Relaxed structures: Ca5Mg

In Ca5Mg, a fraction x of the Mg atoms was replaced by Cd. Every composition used one cell of 12 atoms with 2 of these sites, and the atoms and the lattice relaxed.

Ca5Mg (P4/mmm), relaxed in r2SCAN (our DFT code):
{"group": "P4/mmm", "cell": {"a": 3.992, "c": 14.818}, "sites": [["Ca", "1a", 0, 0, 0], ["Ca", "2g", 0, 0, 0.3683], ["Ca", "2h", 0.5, 0.5, 0.1845], ["Mg", "1d", 0.5, 0.5, 0.5]]}

Ca5Mg (P4/mmm), relaxed in OFR2 (VASP):
{"group": "P4/mmm", "cell": {"a": 3.935, "c": 14.627}, "sites": [["Ca", "1a", 0, 0, 0], ["Ca", "2g", 0, 0, 0.3674], ["Ca", "2h", 0.5, 0.5, 0.184], ["Mg", "1d", 0.5, 0.5, 0.5]]}

Ca5Mg (P4/mmm), relaxed in HSE06 (our DFT code):
{"group": "P4/mmm", "cell": {"a": 4.012, "c": 14.884}, "sites": [["Ca", "1a", 0, 0, 0], ["Ca", "2g", 0, 0, 0.3684], ["Ca", "2h", 0.5, 0.5, 0.1848], ["Mg", "1d", 0.5, 0.5, 0.5]]}

Ca5Mg (P4/mmm), relaxed in HSEsol (our DFT code):
{"group": "P4/mmm", "cell": {"a": 3.981, "c": 14.705}, "sites": [["Ca", "1a", 0, 0, 0], ["Ca", "2g", 0, 0, 0.3681], ["Ca", "2h", 0.5, 0.5, 0.1846], ["Mg", "1d", 0.5, 0.5, 0.5]]}

Ca5Mg (P4/mmm), relaxed in LDA (SIESTA) (doubtful: it relaxed to a cell whose proportions differ from the given one's by over 8%):
{"group": "P4/mmm", "cell": {"a": 3.93, "c": 13.486}, "sites": [["Ca", "1a", 0, 0, 0], ["Ca", "2g", 0, 0, 0.3642], ["Ca", "2h", 0.5, 0.5, 0.1816], ["Mg", "1d", 0.5, 0.5, 0.5]]}

Ca10MgCd (I4/mmm), relaxed in OFR2 (VASP):
{"group": "I4/mmm", "cell": {"a": 5.516, "c": 29.191}, "sites": [["Ca", "4d", 0, 0.5, 0.25], ["Ca", "4e", 0, 0, 0.1565], ["Ca", "4e", 0, 0, 0.3426], ["Ca", "8g", 0, 0.5, 0.0636], ["Cd", "2b", 0, 0, 0.5], ["Mg", "2a", 0, 0, 0]]}

Ca10MgCd (I4/mmm), relaxed in HSE06 (our DFT code):
{"group": "I4/mmm", "cell": {"a": 5.643, "c": 29.595}, "sites": [["Ca", "4d", 0, 0.5, 0.25], ["Ca", "4e", 0, 0, 0.1564], ["Ca", "4e", 0, 0, 0.3429], ["Ca", "8g", 0, 0.5, 0.0635], ["Cd", "2b", 0, 0, 0.5], ["Mg", "2a", 0, 0, 0]]}

Ca10MgCd (I4/mmm), relaxed in HSEsol (our DFT code):
{"group": "I4/mmm", "cell": {"a": 5.59, "c": 29.202}, "sites": [["Ca", "4d", 0, 0.5, 0.25], ["Ca", "4e", 0, 0, 0.1563], ["Ca", "4e", 0, 0, 0.343], ["Ca", "8g", 0, 0.5, 0.0633], ["Cd", "2b", 0, 0, 0.5], ["Mg", "2a", 0, 0, 0]]}

Ca10MgCd (I4/mmm), relaxed in LDA (SIESTA):
{"group": "I4/mmm", "cell": {"a": 5.399, "c": 27.927}, "sites": [["Ca", "4d", 0, 0.5, 0.25], ["Ca", "4e", 0, 0, 0.157], ["Ca", "4e", 0, 0, 0.3427], ["Ca", "8g", 0, 0.5, 0.0642], ["Cd", "2b", 0, 0, 0.5], ["Mg", "2a", 0, 0, 0]]}

Ca5Cd (P4/mmm), relaxed in r2SCAN (our DFT code):
{"group": "P4/mmm", "cell": {"a": 3.916, "c": 14.868}, "sites": [["Ca", "1a", 0, 0, 0], ["Ca", "2g", 0, 0, 0.378], ["Ca", "2h", 0.5, 0.5, 0.1879], ["Cd", "1d", 0.5, 0.5, 0.5]]}

Ca5Cd (P4/mmm), relaxed in PBEsol (our DFT code):
{"group": "P4/mmm", "cell": {"a": 3.868, "c": 14.439}, "sites": [["Ca", "1a", 0, 0, 0], ["Ca", "2g", 0, 0, 0.3766], ["Ca", "2h", 0.5, 0.5, 0.1875], ["Cd", "1d", 0.5, 0.5, 0.5]]}

Ca5Cd (P4/mmm), relaxed in HSE06 (our DFT code):
{"group": "P4/mmm", "cell": {"a": 3.953, "c": 14.885}, "sites": [["Ca", "1a", 0, 0, 0], ["Ca", "2g", 0, 0, 0.3763], ["Ca", "2h", 0.5, 0.5, 0.1876], ["Cd", "1d", 0.5, 0.5, 0.5]]}

Ca5Cd (P4/mmm), relaxed in LDA (SIESTA):
{"group": "P4/mmm", "cell": {"a": 3.772, "c": 14.043}, "sites": [["Ca", "1a", 0, 0, 0], ["Ca", "2g", 0, 0, 0.3763], ["Ca", "2h", 0.5, 0.5, 0.1877], ["Cd", "1d", 0.5, 0.5, 0.5]]}
